Relaxed structures: K3ScCl6

One point defect at a time was put into K3ScCl6: Cl vacancy; Sc-on-K antisite (site 1 of 2). The perfect cell has 30 atoms. Its lattice was held, and the atoms relaxed.

K3ScCl6 (R-3), relaxed in PBEsol (our DFT code):
{"group": "R-3", "cell": {"a": 7.64, "c": 17.693}, "sites": [["Cl", "18f", 0.0407, 0.2822, 0.5815], ["K", "3a", 0, 0, 0], ["K", "6c", 0, 0, 0.2752], ["Sc", "3b", 0, 0, 0.5]]}

K3ScCl6 (R-3), relaxed in r2SCAN (GPAW):
{"group": "R-3", "cell": {"a": 7.671, "c": 17.633}, "sites": [["Cl", "18f", 0.0434, 0.2843, 0.5818], ["K", "3a", 0, 0, 0], ["K", "6c", 0, 0, 0.2714], ["Sc", "3b", 0, 0, 0.5]]}

A neutral Cl vacancy in K3ScCl6 (R-3), 30-atom cell, spin-polarized, relaxed in PBEsol (our DFT code):
29
Lattice="3.8202 6.6167 0 7.6404 0 0 0 0 -17.6934" pbc="T T T"
K 3.844 2.056 -16.81
Cl 8.406 2.313 -16.165
Cl 8.941 5.862 -16.201
Cl 5.627 4.589 -15.992
Sc 7.772 4.255 -14.657
K 4.112 6.418 -13.73
Cl 9.88 3.925 -13.376
Cl 6.636 2.597 -13.136
Cl 7.173 6.167 -13.142
K 4.049 2.22 -11.614
K 7.878 4.207 -10.764
Cl 4.366 5.284 -10.734
Cl 1.791 1.746 -9.653
Cl 6.089 2.134 -8.952
Sc 7.609 0.172 -8.939
Cl 9.52 5.328 -8.259
K 3.478 2.178 -7.032
Cl 5.056 6.353 -6.934
K 7.444 4.388 -6.169
Cl 4.515 0.272 -4.691
Cl 4.985 3.698 -4.556
Cl 1.663 2.52 -4.479
K 11.407 6.53 -4.001
Sc 3.753 2.075 -3.133
Cl 2.478 0.399 -1.73
Cl 5.831 1.685 -1.702
Cl 3.083 3.963 -1.587
K 7.626 4.218 -0.978
K 3.84 6.447 -0.031

A neutral Sc-on-K antisite (site 1 of 2) in K3ScCl6 (R-3), 30-atom cell, spin-polarized, relaxed in PBEsol (our DFT code):
{"group": "P-3", "cell": {"a": 7.64, "c": 17.693}, "sites": [["Cl", "6g", 0.0228, 0.2721, 0.4159], ["Cl", "6g", 0.0299, 0.4431, 0.769], ["Cl", "6g", 0.1133, 0.7733, 0.9272], ["K", "2c", 0, 0, 0.2654], ["K", "2d", "1/3", "2/3", 0.0879], ["K", "2d", "1/3", "2/3", 0.3394], ["K", "2d", "1/3", "2/3", 0.6302], ["Sc", "1a", 0, 0, 0], ["Sc", "1b", 0, 0, 0.5], ["Sc", "2d", "1/3", "2/3", 0.85]]}

A neutral Sc-on-K antisite (site 1 of 2) in K3ScCl6 (R-3), 30-atom cell, spin-polarized, relaxed in r2SCAN (GPAW):
{"group": "P-3", "cell": {"a": 7.671, "c": 17.633}, "sites": [["Cl", "6g", 0.0246, 0.2738, 0.4157], ["Cl", "6g", 0.0268, 0.4355, 0.7677], ["Cl", "6g", 0.1001, 0.7596, 0.9268], ["K", "2c", 0, 0, 0.261], ["K", "2d", "1/3", "2/3", 0.0886], ["K", "2d", "1/3", "2/3", 0.3397], ["K", "2d", "1/3", "2/3", 0.6276], ["Sc", "1a", 0, 0, 0], ["Sc", "1b", 0, 0, 0.5], ["Sc", "2d", "1/3", "2/3", 0.8472]]}
